Cubic Gd4PtGa12 from first principles

The starting structure is that of Dy4PtGa12 (Im-3m), with Dy replaced by Gd.

Method
VASP relaxed the atoms and the lattice in PBE+U, with PBE PAW potentials (Ga_d, Gd, Pt), a 520 eV cutoff, Gaussian smearing of 0.1 eV, U = 6 eV on Gd f and 4×4×4 k-points along the computed cell's own vectors. The spins are collinear and spin–orbit coupling is left out, so no moment has an orbital part. An atom's moment is the part within a sphere round it, so the atoms' moments needn't add up to the cell's. In a test, a search of spin orders like the one below ended with antiparallel spins for three in four known antiferromagnets, and with parallel ones for seven in eight ferromagnets.

Computing times, on virtual CPUs of a shared Intel Xeon server
Method | k-points | Work | Runs | Total CPU time
PBE+U (VASP) | 4×4×4 | 1 cell of 17 atoms, relaxed | 6 | 11 h
A total includes any relaxation, mostly from another method's geometry, and further runs for band edges, spin states, other properties or references, whose cells and meshes can differ.

The PBE+U formation energy is against the pure elements, each relaxed by the same method, and has no fitted corrections. In a test on known compounds, such values lay typically 0.05 eV per atom from measured enthalpies, and over 0.18 in one case of ten. It doesn't show whether the crystal is stable against other compounds.

Structure
The crystal is cubic (Im-3m). Its 17-atom cell in JSON:
{"lattice_angstrom": [[-4.3477, 4.3477, 4.3477], [4.3477, -4.3477, 4.3477], [4.3477, 4.3477, -4.3477]], "species": ["Ga", "Ga", "Ga", "Ga", "Ga", "Ga", "Ga", "Ga", "Ga", "Ga", "Ga", "Ga", "Gd", "Gd", "Gd", "Gd", "Pt"], "fractional": [[0.0, 0.2966, 0.2966], [0.0, 0.7034, 0.7034], [0.2966, 0.0, 0.2966], [0.7034, 0.0, 0.7034], [0.2966, 0.2966, 0.0], [0.7034, 0.7034, 0.0], [0.5, 0.75, 0.25], [0.5, 0.25, 0.75], [0.25, 0.5, 0.75], [0.75, 0.5, 0.25], [0.75, 0.25, 0.5], [0.25, 0.75, 0.5], [0.5, 0.5, 0.5], [0.0, 0.0, 0.5], [0.0, 0.5, 0.0], [0.5, 0.0, 0.0], [0.0, 0.0, 0.0]]}

Spin moments in μB, in the same order of atoms:
PBE+U: 0.00 0.00 0.00 0.00 0.00 0.00 0.00 0.00 0.00 0.00 0.00 0.00 6.93 6.93 −6.93 −6.93 0.00

Results
Net spin moment of the 17-atom cell: PBE+U gives 0.00 μB
Formation energy: PBE+U gives −0.612 eV/atom
Volume: PBE+U gives 19.34 Å³ per atom

In PBE+U the state given has antiparallel spins that cancel, and no gap or one of under 0.1 eV. Its spins started with sizes of 7 μB on Gd. The crystal was first relaxed from a start with parallel spins, and two other patterns of signs were then tried at that geometry. The lower lay 15 meV per atom of Gd below the first state, so it was relaxed in its turn and is the one given. The first had parallel spins, with a net moment of 28.09 μB for this cell. An order that wasn't tried may lie lower. The relaxation kept the symmetry of the atoms and their starting spins. Any distortions of under 0.02 Å were then averaged out.